Computed properties of Cd2Hg2S3Te (Pc)

This crystal was modelled from Hg4S3Te (Pmn21) by replacing 50% of the Hg by Cd in an ordered pattern.

r2SCAN: meta-GGA DFT (our DFT code), gave the structure
HSE06: hybrid DFT (VASP), at the r2SCAN geometry
PBEsol: plane-wave DFT (our DFT code), relaxed for itself

Computing times, on virtual CPUs of a shared AMD EPYC server
Method | k-points | One run
r2SCAN (our DFT code) | 3×4×4 | 86 s on 2 CPUs
PBEsol (our DFT code) | 3×4×4 | 2.1 min on 1 CPU
r2SCAN+D4 (our DFT code) | 3×4×4 | 51 s on 2 CPUs
TM (VASP) | 3×4×4 | not given
HSE06 (VASP) | 2×2×2 | not given
HISS (our DFT code) | 2×3×3 | 2 min on 2 CPUs
One run is the wall time to compute the 16-atom cell from scratch, at fixed geometry with those k-points, plus any analysis of its bands, orbitals and charges, which differs between methods. Semilocal runs correct the energies, forces and stresses of HISS (our DFT code) for a coarse k-mesh, and a single run's time leaves them out.

Spin-orbit coupling is left out of the properties listed below, though the crystal holds Hg and Te. The formation energy's elemental references include the S8 molecule.

Monoclinic, Pc (No. 7), with a = 7.018 Å, b = 7.416 Å, c = 11.068 Å, β = 129.3°
S 2a (0.099, 0.177, 0.0016), 2a (0.343, 0.665, 0.2482), 2a (0.852, 0.334, 0.2548)
Te 2a (0.600, 0.166, 0.4968)
Cd 2a (0.010, 0.157, 0.5017), 2a (0.192, 0.347, 0.2328)
Hg 2a (0.468, 0.189, 0.0030), 2a (0.723, 0.659, 0.2611)

At 0 K, r2SCAN finds no imaginary vibration at the zone centre. Its r2SCAN energy of mixing from Hg4S3Te and Cd4S3Te in the Pmn21 structure is +3 meV/atom.

Property | Method and value
Band gap (eV) | r2SCAN gives 0.59, HSE06 gives 1.11, PBEsol gives 0.17
Formation energy (eV/atom) | r2SCAN gives −0.472, PBEsol gives −0.364
Volume per atom (Å³) | r2SCAN gives 27.88, PBEsol gives 27.10
Bulk modulus (GPa) | PBEsol gives 54
Harmonic-mean electron mass (m_e) | r2SCAN gives 0.071
Harmonic-mean hole mass (m_e) | r2SCAN gives 0.22

In r2SCAN the gap is direct; the valence edge is mainly S p and Te p; the conduction edge is mainly Hg s, Cd s and S s. The hybrid HISS in our DFT code disagrees on the band gap, giving 1.53 eV.